Orthorhombic Fe6Co2NiSi3 from first principles

Fe6Co2NiSi3 was built from Fe2CoSi (F-43m) by replacing 33.3% of the Co by Ni in an ordered pattern.

The DFT code relaxed the cell in r2SCAN, with the DFT code's soft PAW datasets, plane waves to 500 eV, Gaussian smearing of 0.1 eV. A copy was also relaxed with the hybrid HSE06 and PBEsol.

Computing times, on virtual CPUs of a shared AMD EPYC server
Method | k-points | One run
r2SCAN | 8×8×8 | 3.3 min on 2 CPUs
PBEsol | 8×8×8 | 3.7 min on 1 CPU
r2SCAN (second run) | 8×8×8 | 2.5 min on 2 CPUs
HSE06 | 8×8×8 | 2.6 min on 16 CPUs
HSE12 | 8×8×8 | 3.8 min on 16 CPUs
PBEsol+DMFT (w2dynamics) | 10×10×10 | not given
One run is the wall time to compute the 12-atom cell from scratch, at fixed geometry with those k-points, plus any analysis of its bands, orbitals and charges, which differs between methods. DMFT's k-points and times are for primitive cells, which can have fewer atoms, and one run covers its bands and all the iterations of its loop.

HSE06 tends to make a metal's bands too wide and its moments too large, so a GGA is often nearer to measurement. Bulk Fe6Co2NiSi3 was computed with parallel spins. At its relaxed geometry under PBEsol, one antiparallel start ends about 50 meV per magnetic atom higher, and no other order was tried.

The crystal is orthorhombic (Imm2). Its primitive cell in extended XYZ format, in Å:
12
Lattice="-1.9746 -1.9746 2.7924 3.948 -3.948 0 0.0013 3.9493 5.5859" pbc="T T T"
Si -0.013 -1.962 1.396
Si 1.989 -3.945 4.201
Si 1.972 -0.014 4.177
Fe 3.945 -3.945 0
Fe 1.959 -1.991 2.77
Fe 0.017 0.016 5.608
Fe 2.003 -3.978 1.396
Fe 0.001 -1.945 4.21
Fe -0.028 1.974 4.168
Ni 1.971 -1.971 0
Co 0.004 0.001 2.796
Co 1.974 -1.977 5.583

At 0 K, r2SCAN finds no imaginary vibration at the zone centre. Its r2SCAN energy of mixing from Fe2CoSi and Fe2NiSi in the F-43m structure is −16 meV/atom.

Property | Method and value
Formation energy (eV/atom) | r2SCAN gives −0.333, HSE06 gives −0.295, PBEsol gives −0.396
Spin moment per atom (μB) | r2SCAN gives 1.33, HSE06 gives 1.50, PBEsol gives 1.23
Volume per atom (Å³) | r2SCAN gives 10.89, HSE06 gives 11.19, PBEsol gives 10.67
Bulk modulus (GPa) | PBEsol gives 231

It has no band gap in r2SCAN. It has none in HSE06 or HSE12 either. Dynamical mean-field theory (PBEsol+DMFT in w2dynamics; U = 7.3 eV and J = 0.88 eV on Co d; U = 6.6 eV and J = 0.82 eV on Fe d; U = 8.5 eV and J = 0.93 eV on Ni d) describes the paramagnet at 600 K. Such results depend on U and J. The paramagnet is a bad metal, in which d electrons of Fe scatter too strongly to form quasiparticles, so it has no mass enhancement. It has unscreened d moments of up to 2.4 μB.